Relaxed structures: LaNiC2

In LaNiC2, every La atom was replaced by Y or Lu. Each began in the structure of LaNiC2, and the atoms and the lattice relaxed within its symmetry.

LaNiC2 (Amm2), relaxed in PBEsol (VASP):
{"group": "Amm2", "cell": {"a": 3.942, "b": 4.53, "c": 6.043}, "sites": [["C", "4e", 0.5, 0.1508, 0.3012], ["La", "2a", 0, 0, 0.0005], ["Ni", "2b", 0.5, 0, 0.612]]}

LaNiC2 (Amm2), relaxed in WC (Quantum ESPRESSO):
{"group": "Amm2", "cell": {"a": 3.968, "b": 4.526, "c": 6.047}, "sites": [["C", "4e", 0.5, 0.1508, 0.3014], ["La", "2a", 0, 0, 0], ["Ni", "2b", 0.5, 0, 0.6122]]}

LaNiC2 (Amm2), relaxed in PBE (CP2K):
{"group": "Amm2", "cell": {"a": 4.02, "b": 4.56, "c": 6.165}, "sites": [["C", "4e", 0.5, 0.1494, 0.3015], ["La", "2a", 0, 0, 0.9991], ["Ni", "2b", 0.5, 0, 0.6128]]}

YNiC2 (Amm2), relaxed in PBEsol (VASP):
{"group": "Amm2", "cell": {"a": 3.555, "b": 4.483, "c": 5.931}, "sites": [["C", "4e", 0.5, 0.1532, 0.3008], ["Ni", "2b", 0.5, 0, 0.612], ["Y", "2a", 0, 0, 0.0013]]}

YNiC2 (Amm2), relaxed in WC (Quantum ESPRESSO):
{"group": "Amm2", "cell": {"a": 3.572, "b": 4.48, "c": 5.937}, "sites": [["C", "4e", 0.5, 0.1533, 0.3011], ["Ni", "2b", 0.5, 0, 0.6121], ["Y", "2a", 0, 0, 0.0008]]}

LuNiC2 (Amm2), relaxed in PBEsol (VASP):
{"group": "Amm2", "cell": {"a": 3.42, "b": 4.459, "c": 5.886}, "sites": [["C", "4e", 0.5, 0.1545, 0.301], ["Lu", "2a", 0, 0, 0.0012], ["Ni", "2b", 0.5, 0, 0.6117]]}

YNiC2 (Amm2), held on the lattice of LaNiC2, relaxed in PBEsol (VASP):
{"group": "Amm2", "cell": {"a": 3.942, "b": 4.53, "c": 6.043}, "sites": [["C", "4e", 0.5, 0.1511, 0.2993], ["Ni", "2b", 0.5, 0, 0.615], ["Y", "2a", 0, 0, 0.0013]]}

YNiC2 (Amm2), held on the lattice of LaNiC2, relaxed in PBE (CP2K):
{"group": "Amm2", "cell": {"a": 4.02, "b": 4.56, "c": 6.165}, "sites": [["C", "4e", 0.5, 0.1498, 0.2996], ["Ni", "2b", 0.5, 0, 0.616], ["Y", "2a", 0, 0, 0.9998]]}
